Relaxed structures: LiCl

In LiCl, one Cl atom in 27 was replaced by S or Se. All runs used one cell of 54 atoms, in which the atoms and the lattice relaxed.

S substituting for Cl in LiCl (Fm-3m), 1 in 27, spin-polarized, relaxed in PBEsol (GPAW):
{"group": "Fm-3m", "cell": {"a": 15.229}, "sites": [["Cl", "24e", 0, 0, 0.3336], ["Cl", "32f", 0.1666, 0.1666, 0.3334], ["Cl", "48h", 0, 0.1671, 0.1671], ["Li", "4b", 0, 0, 0.5], ["Li", "24e", 0, 0, 0.1674], ["Li", "32f", 0.1666, 0.1666, 0.1666], ["Li", "48i", 0, 0.1665, 0.3335], ["S", "4a", 0, 0, 0]]}

Se substituting for Cl in LiCl (Fm-3m), 1 in 27, spin-polarized, relaxed in PBEsol (GPAW):
{"group": "Fm-3m", "cell": {"a": 15.264}, "sites": [["Cl", "24e", 0, 0, 0.1658], ["Cl", "32f", 0.1666, 0.1666, 0.1666], ["Cl", "48i", 0, 0.1676, 0.3324], ["Li", "4a", 0, 0, 0], ["Li", "24e", 0, 0, 0.3279], ["Li", "32f", 0.1666, 0.1666, 0.3334], ["Li", "48h", 0, 0.167, 0.167], ["Se", "4b", 0, 0, 0.5]]}
